Orthorhombic SrLaAg2Si2 from first principles

This crystal was modelled from SrLaZn2Si2 (P-3m1) by rearranging the Sr and La atoms into a pattern of space group P2/m, then replacing Zn by Ag.

How was it computed?
r2SCAN: meta-GGA DFT (VASP), gave the structure
PBEsol: plane-wave DFT (VASP), relaxed for itself
SevenNet-l3i5: machine-learned potential, relaxed for itself
TM: meta-GGA DFT (VASP), at the r2SCAN geometry

Computing times, on virtual CPUs of a shared Intel Xeon server
Method | k-points | One run
r2SCAN (VASP) | 4×8×5 | 4.2 min on 8 CPUs
PBEsol (VASP) | 4×8×5 | 5.4 min on 2 CPUs
TM (VASP) | 4×8×5 | 61 min on 4 CPUs
r2SCAN+rVV10 (VASP) | 4×8×5 | 8.1 min on 6 CPUs
SevenNet-l3i5 | n/a | under 1 s on 1 CPU
One run is the wall time to compute the 12-atom cell from scratch, at fixed geometry with those k-points, plus any analysis of its bands, orbitals and charges, which differs between methods.

TM is Tao and Mo's meta-GGA, which comes from an expansion of the density matrix. The density of states is a broadened average over interpolated bands, and can be 20% or more from the value at the Fermi level itself.

Where are the atoms?
{"space_group": "Pmma (No. 51)", "abc_angstrom": [8.72, 4.398, 7.621], "angles": [90, 90, 90], "sites": [["Si", "2f", 0.75, 0.5, 0.1727], ["Si", "2e", 0.25, 0, 0.3394], ["Ag", "2f", 0.25, 0.5, 0.1649], ["Ag", "2e", 0.25, 0, 0.6689], ["Sr", "2a", 0, 0, 0], ["La", "2d", 0, 0.5, 0.5]]}

What is known of its stability?
At 0 K, SevenNet-l3i5 finds no imaginary vibration in a supercell of 24 atoms.

What does the calculation predict?
Property | Method and value
Formation energy (eV/atom) | r2SCAN gives −0.501, PBEsol gives −0.467, SevenNet-l3i5 gives −0.441
Volume per atom (Å³) | r2SCAN gives 24.35, PBEsol gives 23.47, SevenNet-l3i5 gives 24.33
Bulk modulus (GPa) | SevenNet-l3i5 gives 63
Density of states within 0.4 eV of E_F (states/eV per atom) | r2SCAN gives 0.47, PBEsol gives 0.59, TM gives 0.51

It has no band gap in r2SCAN.